Orthorhombic Gd2AuAs3 from first principles

The starting structure is that of Nd2AuP3 (P21/c), with Nd replaced by Gd, and P replaced by As.

Method
VASP relaxed the atoms and the lattice in PBE+U, with PBE PAW potentials (As, Gd, Au), a 520 eV cutoff, Gaussian smearing of 0.1 eV, U = 6 eV on Gd f and 6×3×6 k-points along the computed cell's own vectors. The spins are collinear and spin–orbit coupling is left out, so no moment has an orbital part. An atom's moment is the part within a sphere round it, so the atoms' moments needn't add up to the cell's. In a test, a search of spin orders like the one below ended with antiparallel spins for three in four known antiferromagnets, and with parallel ones for seven in eight ferromagnets.

Computing times, on virtual CPUs of a shared Intel Xeon server
Method | k-points | Work | Runs | Total CPU time
PBE+U (VASP) | 6×3×6 | 1 cell of 24 atoms, relaxed | 8 | 64 h
A total includes any relaxation, mostly from another method's geometry, and further runs for band edges, spin states, other properties or references, whose cells and meshes can differ.

The PBE+U formation energy is against the pure elements, each relaxed by the same method, and has no fitted corrections. In a test on known compounds, such values lay typically 0.05 eV per atom from measured enthalpies, and over 0.18 in one case of ten. It doesn't show whether the crystal is stable against other compounds.

Structure
The crystal is orthorhombic (Pnma). Its 24-atom cell in extended XYZ format, in Å:
24
Lattice="4.2099 0 -0.0177 0 8.0757 0 -4.1416 0 16.29" pbc="T T T"
As 1.058 1.195 1.424
As 1.081 5.233 6.703
As -0.99 6.881 14.848
As -1.012 2.843 9.569
As -1.024 0.315 6.752
As 3.163 4.352 1.375
As 1.092 7.761 9.52
As -3.095 3.723 14.897
As -1.033 1.721 4.675
As -3.104 2.317 12.82
As 1.101 6.354 11.598
As 3.172 5.759 3.453
Gd -0.998 4.612 12.932
Gd -0.987 1.713 15.7
Gd 1.084 2.325 7.555
Gd 1.055 6.363 0.573
Gd 1.067 3.463 3.34
Gd 1.073 7.501 4.787
Gd -1.004 0.575 11.485
Gd -1.016 5.751 8.718
Au -3.099 8.062 13.967
Au 1.096 4.024 10.45
Au 3.167 0.014 2.305
Au -1.028 4.052 5.822

Spin moments in μB, in the same order of atoms:
PBE+U: 0.01 −0.01 −0.01 0.01 0.00 0.00 0.00 0.00 0.00 0.00 0.00 0.00 6.91 −6.90 −6.90 6.90 −6.91 6.91 −6.91 6.90 0.00 0.00 0.00 0.00

Results
Net spin moment of the 24-atom cell: PBE+U gives 0.00 μB
Formation energy: PBE+U gives −0.911 eV/atom
Volume: PBE+U gives 23.05 Å³ per atom

In PBE+U the state given has antiparallel spins that cancel, and no gap or one of under 0.1 eV. Its spins started with sizes of 7 μB on Gd. The crystal was first relaxed from a start with parallel spins, and two other patterns of signs were then tried at that geometry. The lower lay 6 meV per atom of Gd below the first state, so it was relaxed in its turn and is the one given. The first had parallel spins, with a net moment of 56.29 μB for this cell. So small a difference leaves the true order open. The relaxation kept the symmetry of the atoms and their starting spins. Any distortions of under 0.02 Å were then averaged out. The crystal started in the space group P21/c and ended in Pnma. That change may belong to this one state at 0 K, and need not be seen in a sample.